Magnetic moments of Sr2NdV3O8 (C2/m)

The starting structure is that of Ba2YFe3O8 (P4/mmm), with Y replaced by Nd, Fe replaced by V, and Ba replaced by Sr.

VASP relaxed the atoms and the lattice in PBE+U, with PBE PAW potentials (O, V_pv, Sr_sv, Nd_3), a 520 eV cutoff, Gaussian smearing of 0.05 eV, U = 3.25 eV on V d and 6×6×2 k-points along the computed cell's own vectors. r2SCAN was run once at that geometry, with no U, from the same starting spins. The spins are collinear and spin–orbit coupling is left out, so no moment has an orbital part. An atom's moment is the part within a sphere round it, so the atoms' moments needn't add up to the cell's. In a test, such moments on V to Ni lay typically 0.2 to 0.4 μB from measured ordered moments. In a test, a search of spin orders like the one below ended with antiparallel spins for three in four known antiferromagnets, and with parallel ones for seven in eight ferromagnets.

Computing times, on virtual CPUs of a shared server
Method | k-points | Work | Runs | Total CPU time
PBE+U (VASP) | 6×6×2 | 1 cell of 14 atoms, relaxed | 21 | 11 h
r2SCAN (VASP) | 6×6×2 | 1 cell of 14 atoms, fixed geometry | 1 | 58 min
A total includes any relaxation, mostly from another method's geometry, and further runs for band edges, spin states, other properties or references, whose cells and meshes can differ.

The 4f electrons of Nd are frozen in the core, as in Nd³⁺, so no computed moment includes theirs. By Hund's rules the free ion has 3.27 μB, from spin and orbit together, and a crystal's field can lower that. In a metal, r2SCAN tends to overstate moments. The PBE+U formation energy is against the pure elements, each relaxed by the same method but with no U on V. It includes the fitted corrections of Wang et al. (2021) that the Materials Project uses: −0.687 eV for each O and −1.700 eV for each V. In a test on known compounds, such values lay typically 0.05 eV per atom from measured enthalpies, and over 0.18 in one case of ten. It doesn't show whether the crystal is stable against other compounds.

Property | Method and value
Net spin moment of the 14-atom cell, without the 4f electrons of Nd | PBE+U gives 5.97 μB, r2SCAN gives 5.95 μB
Formation energy | PBE+U gives −2.919 eV/atom
Volume | PBE+U gives 13.48 Å³ per atom

In PBE+U the state given has parallel spins, and no gap or one of under 0.1 eV. Its spins started with sizes of 3 μB on V. The crystal was first relaxed from a start with parallel spins, and two other patterns of signs were then tried at that geometry. The first state was taken further. The nearest other had antiparallel spins that cancel, and lay 2 meV per atom of V above it. So small a difference leaves the true order open. While the symmetry was kept, the lowest of these states had partly filled d levels and no gap. So it was relaxed again with no symmetry, which lets the d orbitals fill otherwise. That lowered it by 62 meV per atom, and gave the structure and values here. The orders weren't compared again. Any distortions of under 0.02 Å were then averaged out. The crystal started in the space group P4/mmm and ended in C2/m. That change may belong to this one state at 0 K, and need not be seen in a sample.

The crystal is monoclinic, C2/m (No. 12), with a = 5.586 Å, b = 5.636 Å, c = 11.993 Å, β = 90.6°. These and the sites are of the conventional cell, and the computed one has 14 atoms.

Element | Site | Position | Spin moment in PBE+U, without the 4f electrons of Nd (μB) | Spin moment in r2SCAN, without the 4f electrons of Nd (μB)
O | 8j | 0.2501, 0.2517, 0.1243 | 0.00 | 0.00
O | 4f | 1/4, 1/4, 1/2 | 0.00 | 0.00
O | 4i | 0.4978, 0, 0.3232 | 0.00 | −0.06
V | 4i | 0.5021, 0, 0.1660 | 1.86 | 1.85
V | 2d | 0, 1/2, 1/2 | 1.82 | 1.73
Sr | 4i | 0.0019, 0, 0.3494 | 0.00 | 0.01
Nd | 2a | 0, 0, 0 | 0.02 | 0.04